Relaxed structures: Y3Si

Films of Y3Si with (010) faces were cut to different thicknesses. Each has the bulk's composition, and bare surfaces. The in-plane lattice was held at the bulk's, and all atoms relaxed.

The (010) surface of Y3Si (Pnma), 4.5 Å film, relaxed in r2SCAN:
8
Lattice="6.3182 0 0 0 7.7223 0 0 0 16.5052" pbc="T T F"
Y 0.987 2.461 6.567
Y 2.172 6.322 6.567
Si 2.693 0.927 8.253
Y 4.004 3.667 8.253
Si 0.466 4.788 8.253
Y 5.473 7.528 8.253
Y 0.987 2.461 9.938
Y 2.172 6.322 9.938

The (010) surface of Y3Si (Pnma), 4.5 Å film, relaxed in PBEsol:
8
Lattice="6.1707 0 0 0 7.6561 0 0 0 16.5052" pbc="T T F"
Y 0.914 2.445 6.59
Y 2.172 6.273 6.59
Si 2.609 0.913 8.253
Y 3.883 3.63 8.253
Si 0.476 4.741 8.253
Y 5.374 7.458 8.253
Y 0.914 2.445 9.915
Y 2.172 6.273 9.915

The (010) surface of Y3Si (Pnma), 9.0 Å film, relaxed in r2SCAN:
16
Lattice="6.3182 0 0 0 7.7223 0 0 0 21.0225" pbc="T T F"
Y 1.021 2.482 6.562
Y 2.138 6.343 6.562
Y 4.008 3.617 8.138
Y 5.469 7.478 8.138
Si 2.733 0.941 8.258
Si 0.426 4.802 8.258
Y 0.984 2.495 10.017
Y 2.175 6.356 10.017
Y 4.143 1.366 11.005
Y 5.334 5.228 11.005
Si 5.892 2.921 12.764
Si 3.585 6.782 12.764
Y 0.849 0.244 12.885
Y 2.31 4.105 12.885
Y 4.18 1.379 14.46
Y 5.297 5.24 14.46

The (010) surface of Y3Si (Pnma), 9.0 Å film, relaxed in PBEsol:
16
Lattice="6.1707 0 0 0 7.6561 0 0 0 21.0225" pbc="T T F"
Y 0.963 2.452 6.612
Y 2.122 6.28 6.612
Y 3.884 3.579 8.181
Y 5.373 7.407 8.181
Si 2.659 0.915 8.289
Si 0.427 4.743 8.289
Y 0.949 2.466 10.031
Y 2.136 6.294 10.031
Y 4.035 1.362 10.992
Y 5.221 5.19 10.992
Si 5.744 2.913 12.734
Si 3.512 6.741 12.734
Y 0.798 0.249 12.841
Y 2.287 4.077 12.841
Y 4.049 1.376 14.41
Y 5.208 5.204 14.41

The (010) surface of Y3Si (Pnma), 13.6 Å film, relaxed in r2SCAN:
24
Lattice="6.3182 0 0 0 7.7223 0 0 0 25.5397" pbc="T T F"
Y 1.03 2.483 6.525
Y 2.129 6.344 6.525
Y 4.009 3.621 8.113
Y 5.468 7.482 8.113
Si 2.747 0.945 8.221
Si 0.413 4.806 8.221
Y 0.955 2.491 9.969
Y 2.204 6.352 9.969
Y 4.126 1.361 10.998
Y 5.352 5.222 10.998
Y 0.821 0.244 12.77
Si 5.91 2.915 12.77
Y 2.338 4.105 12.77
Si 3.567 6.776 12.77
Y 4.126 1.361 14.542
Y 5.352 5.222 14.542
Y 0.955 2.491 15.571
Y 2.204 6.352 15.571
Si 2.747 0.945 17.319
Si 0.413 4.806 17.319
Y 4.009 3.621 17.427
Y 5.468 7.482 17.427
Y 1.03 2.483 19.015
Y 2.129 6.344 19.015

The (010) surface of Y3Si (Pnma), 13.6 Å film, relaxed in PBEsol:
24
Lattice="6.1707 0 0 0 7.6561 0 0 0 25.5397" pbc="T T F"
Y 0.968 2.457 6.614
Y 2.118 6.285 6.614
Y 3.887 3.585 8.197
Y 5.369 7.413 8.197
Si 2.669 0.924 8.293
Si 0.417 4.752 8.293
Y 0.907 2.459 10.019
Y 2.179 6.287 10.019
Y 4.01 1.371 11.019
Y 5.246 5.199 11.019
Y 0.773 0.241 12.77
Si 5.772 2.913 12.77
Y 2.312 4.07 12.77
Si 3.484 6.741 12.77
Y 4.01 1.371 14.521
Y 5.246 5.199 14.521
Y 0.907 2.459 15.521
Y 2.179 6.287 15.521
Si 2.669 0.924 17.247
Si 0.417 4.752 17.247
Y 3.887 3.585 17.343
Y 5.369 7.413 17.343
Y 0.968 2.457 18.926
Y 2.118 6.285 18.926
